Relaxed structures: IrCo3Ag

In IrCo3Ag, every Ir atom was replaced by Al, Ru or Rh. Each began in the structure of IrCo3Ag, and the atoms and the lattice relaxed within its symmetry.

IrCo3Ag (R3m), spin-polarized, relaxed in r2SCAN (VASP):
{"group": "R3m", "cell": {"a": 2.656, "c": 32.174}, "sites": [["Ag", "3a", 0, 0, 0.0011], ["Co", "3a", 0, 0, 0.4066], ["Co", "3a", 0, 0, 0.5961], ["Co", "3a", 0, 0, 0.7979], ["Ir", "3a", 0, 0, 0.1983]]}

IrCo3Ag (R3m), spin-polarized, relaxed in BEEF-vdW (VASP):
{"group": "R3m", "cell": {"a": 2.68, "c": 32.52}, "sites": [["Ag", "3a", 0, 0, 0.9991], ["Co", "3a", 0, 0, 0.2019], ["Co", "3a", 0, 0, 0.4042], ["Co", "3a", 0, 0, 0.5932], ["Ir", "3a", 0, 0, 0.8016]]}

AlCo3Ag (R3m), spin-polarized, relaxed in PBEsol (VASP):
{"group": "R3m", "cell": {"a": 2.629, "c": 30.858}, "sites": [["Ag", "3a", 0, 0, 0.9998], ["Al", "3a", 0, 0, 0.8017], ["Co", "3a", 0, 0, 0.1998], ["Co", "3a", 0, 0, 0.406], ["Co", "3a", 0, 0, 0.5927]]}

AlCo3Ag (R3m), spin-polarized, relaxed in BEEF-vdW (VASP):
{"group": "R3m", "cell": {"a": 2.684, "c": 31.647}, "sites": [["Ag", "3a", 0, 0, 0.0001], ["Al", "3a", 0, 0, 0.1981], ["Co", "3a", 0, 0, 0.4079], ["Co", "3a", 0, 0, 0.5933], ["Co", "3a", 0, 0, 0.8005]]}

RuCo3Ag (R3m), spin-polarized, relaxed in PBEsol (VASP):
{"group": "R3m", "cell": {"a": 2.603, "c": 31.58}, "sites": [["Ag", "3a", 0, 0, 0.0006], ["Co", "3a", 0, 0, 0.4065], ["Co", "3a", 0, 0, 0.5951], ["Co", "3a", 0, 0, 0.7987], ["Ru", "3a", 0, 0, 0.1991]]}

RuCo3Ag (R3m), spin-polarized, relaxed in BEEF-vdW (VASP):
{"group": "R3m", "cell": {"a": 2.658, "c": 32.453}, "sites": [["Ag", "3a", 0, 0, 0.9993], ["Co", "3a", 0, 0, 0.2012], ["Co", "3a", 0, 0, 0.4053], ["Co", "3a", 0, 0, 0.593], ["Ru", "3a", 0, 0, 0.8012]]}

RhCo3Ag (R3m), spin-polarized, relaxed in PBEsol (VASP) (doubtful: two programs disagree under PBEsol):
{"group": "R3m", "cell": {"a": 2.613, "c": 31.717}, "sites": [["Ag", "3a", 0, 0, 0.001], ["Co", "3a", 0, 0, 0.4064], ["Co", "3a", 0, 0, 0.596], ["Co", "3a", 0, 0, 0.7981], ["Rh", "3a", 0, 0, 0.1985]]}

RhCo3Ag (R3m), spin-polarized, relaxed in BEEF-vdW (VASP):
{"group": "R3m", "cell": {"a": 2.671, "c": 32.511}, "sites": [["Ag", "3a", 0, 0, 0.001], ["Co", "3a", 0, 0, 0.4069], ["Co", "3a", 0, 0, 0.5954], ["Co", "3a", 0, 0, 0.7983], ["Rh", "3a", 0, 0, 0.1983]]}
